Crystal record: Nb4CrGe3 (I4/mcm)

The starting structure is that of Nb4CrSi3 (I4/mcm), with Si replaced by Ge.

VASP relaxed the atoms and the lattice in PBE, with PBE PAW potentials (Cr_pv, Ge_d, Nb_pv), a 520 eV cutoff, Gaussian smearing of 0.1 eV and 6×6×6 k-points along the computed cell's own vectors. The spins are collinear and spin–orbit coupling is left out, so no moment has an orbital part. An atom's moment is the part within a sphere round it, so the atoms' moments needn't add up to the cell's. In a test, such moments on V to Ni lay typically 0.2 to 0.4 μB from measured ordered moments. In a test, a search of spin orders like the one below ended with antiparallel spins for three in four known antiferromagnets, and with parallel ones for seven in eight ferromagnets.

Computing times, on virtual CPUs of a shared server
Method | k-points | Work | Runs | Total CPU time
PBE (VASP) | 6×6×6 | 1 cell of 16 atoms, relaxed | 6 | 4.7 h
A total includes any relaxation, mostly from another method's geometry, and further runs for band edges, spin states, other properties or references, whose cells and meshes can differ.

The PBE formation energy is against the pure elements, each relaxed by the same method, and has no fitted corrections. In a test on known compounds, such values lay typically 0.05 eV per atom from measured enthalpies, and over 0.18 in one case of ten. It doesn't show whether the crystal is stable against other compounds.

The crystal is tetragonal (I4/mcm). Its 16-atom cell in JSON:
{"lattice_angstrom": [[-5.0764, 5.0764, 2.5172], [5.0764, -5.0764, 2.5172], [5.0764, 5.0764, -2.5172]], "species": ["Cr", "Cr", "Ge", "Ge", "Ge", "Ge", "Ge", "Ge", "Nb", "Nb", "Nb", "Nb", "Nb", "Nb", "Nb", "Nb"], "fractional": [[0.25, 0.75, 0.5], [0.75, 0.25, 0.5], [0.6571, 0.1571, 0.8143], [0.3429, 0.8429, 0.1857], [0.1571, 0.3429, 0.5], [0.8429, 0.6571, 0.5], [0.25, 0.25, 0.0], [0.75, 0.75, 0.0], [0.5805, 0.7228, 0.3033], [0.4195, 0.2772, 0.6967], [0.0805, 0.7772, 0.8578], [0.9195, 0.2228, 0.1422], [0.2772, 0.5805, 0.8578], [0.7228, 0.4195, 0.1422], [0.2228, 0.0805, 0.3033], [0.7772, 0.9195, 0.6967]]}

Spin moments in μB, in the same order of atoms:
PBE: 2.01 −2.01 0.00 0.00 0.00 0.00 0.00 0.00 0.00 0.00 0.00 0.00 0.00 0.00 0.00 0.00

Property | Method and value
Net spin moment of the 16-atom cell | PBE gives 0.00 μB
Formation energy | PBE gives −0.398 eV/atom
Volume | PBE gives 16.22 Å³ per atom

In PBE the state given has antiparallel spins that cancel, and no gap or one of under 0.1 eV. Its spins started with sizes of 3 μB on Cr. The crystal was first relaxed from a start with parallel spins, and one other pattern of signs was then tried at that geometry. That lay 33 meV per atom of Cr below the first state, so it was relaxed in its turn and is the one given. The first had no atom with a moment of 0.1 μB or more, with a net moment of 0.00 μB for this cell. An order that wasn't tried may lie lower. The relaxation kept the symmetry of the atoms and their starting spins. Any distortions of under 0.02 Å were then averaged out.